Relaxed structures: BaAuP

One point defect at a time was put into BaAuP: P vacancy; Ba vacancy. The perfect cell has 54 atoms. Its lattice was held, and the atoms relaxed.

BaAuP (P-3m1), relaxed in r2SCAN:
{"group": "P-3m1", "cell": {"a": 4.427, "c": 9.115}, "sites": [["Au", "2d", "1/3", "2/3", 0.25], ["Ba", "1a", 0, 0, 0], ["Ba", "1b", 0, 0, 0.5], ["P", "2d", "1/3", "2/3", 0.7499]]}

BaAuP (P-3m1), relaxed in PBEsol:
{"group": "P-3m1", "cell": {"a": 4.357, "c": 9.048}, "sites": [["Au", "2d", "1/3", "2/3", 0.25], ["Ba", "1a", 0, 0, 0], ["Ba", "1b", 0, 0, 0.5], ["P", "2d", "1/3", "2/3", 0.7501]]}

A neutral P vacancy in BaAuP (P-3m1), 54-atom cell, relaxed in r2SCAN:
{"group": "R3m", "cell": {"a": 13.281, "c": 27.346}, "sites": [["Au", "3a", 0, 0, 0.0286], ["Au", "3a", 0, 0, 0.3625], ["Au", "3a", 0, 0, 0.6923], ["Au", "9b", 0.0915, 0.5457, 0.1944], ["Au", "9b", 0.1101, 0.2201, 0.8611], ["Au", "9b", 0.1103, 0.2207, 0.1945], ["Au", "18c", 0.0003, 0.334, 0.0278], ["Ba", "9b", 0.2199, 0.11, 0.7758], ["Ba", "9b", 0.2201, 0.1101, 0.9462], ["Ba", "9b", 0.2216, 0.1108, 0.2786], ["Ba", "9b", 0.2218, 0.4435, 0.2769], ["Ba", "9b", 0.222, 0.4441, 0.1118], ["Ba", "9b", 0.2221, 0.4443, 0.7773], ["P", "3a", 0, 0, 0.1946], ["P", "3a", 0, 0, 0.8609], ["P", "9b", 0.1103, 0.5551, 0.6954], ["P", "9b", 0.111, 0.222, 0.3617], ["P", "9b", 0.1111, 0.5556, 0.3596], ["P", "18c", 0.0032, 0.3361, 0.8611]]}

A neutral P vacancy in BaAuP (P-3m1), 54-atom cell, relaxed in PBEsol:
{"group": "R3m", "cell": {"a": 13.072, "c": 27.144}, "sites": [["Au", "3a", 0, 0, 0.0255], ["Au", "3a", 0, 0, 0.3621], ["Au", "3a", 0, 0, 0.6958], ["Au", "9b", 0.0904, 0.5452, 0.5277], ["Au", "9b", 0.1101, 0.2202, 0.5278], ["Au", "9b", 0.1104, 0.2207, 0.1944], ["Au", "18c", 0.0002, 0.3339, 0.3611], ["Ba", "9b", 0.2194, 0.1097, 0.1092], ["Ba", "9b", 0.2195, 0.1097, 0.2795], ["Ba", "9b", 0.2215, 0.1107, 0.6119], ["Ba", "9b", 0.2218, 0.4435, 0.6102], ["Ba", "9b", 0.2221, 0.4442, 0.4452], ["Ba", "9b", 0.2221, 0.4443, 0.1107], ["P", "3a", 0, 0, 0.1942], ["P", "3a", 0, 0, 0.528], ["P", "9b", 0.1103, 0.5551, 0.0289], ["P", "9b", 0.111, 0.5555, 0.6928], ["P", "9b", 0.111, 0.222, 0.695], ["P", "18c", 0.0037, 0.3368, 0.1945]]}

A neutral Ba vacancy in BaAuP (P-3m1), 54-atom cell, relaxed in r2SCAN:
{"group": "R-3m", "cell": {"a": 13.281, "c": 27.346}, "sites": [["Au", "18h", 0.1062, 0.2124, 0.9165], ["Au", "18h", 0.1099, 0.555, 0.2492], ["Au", "18h", 0.1102, 0.5551, 0.9183], ["Ba", "3b", 0, 0, 0.5], ["Ba", "6c", 0, 0, 0.1682], ["Ba", "6c", 0, 0, 0.3343], ["Ba", "18f", 0, 0.3256, 0], ["Ba", "18g", 0, 0.3366, 0.5], ["P", "18h", 0.1103, 0.5552, 0.4149], ["P", "18h", 0.1106, 0.5553, 0.7538], ["P", "18h", 0.1108, 0.5554, 0.0831]]}

A neutral Ba vacancy in BaAuP (P-3m1), 54-atom cell, relaxed in PBEsol:
{"group": "R-3m", "cell": {"a": 13.072, "c": 27.144}, "sites": [["Au", "18h", 0.1076, 0.2153, 0.9164], ["Au", "18h", 0.1101, 0.555, 0.2493], ["Au", "18h", 0.1105, 0.5552, 0.9184], ["Ba", "3b", 0, 0, 0.5], ["Ba", "6c", 0, 0, 0.168], ["Ba", "6c", 0, 0, 0.3343], ["Ba", "18f", 0, 0.3257, 0], ["Ba", "18g", 0, 0.3361, 0.5], ["P", "18h", 0.1101, 0.555, 0.4149], ["P", "18h", 0.1108, 0.5554, 0.0828], ["P", "18h", 0.111, 0.5555, 0.7543]]}
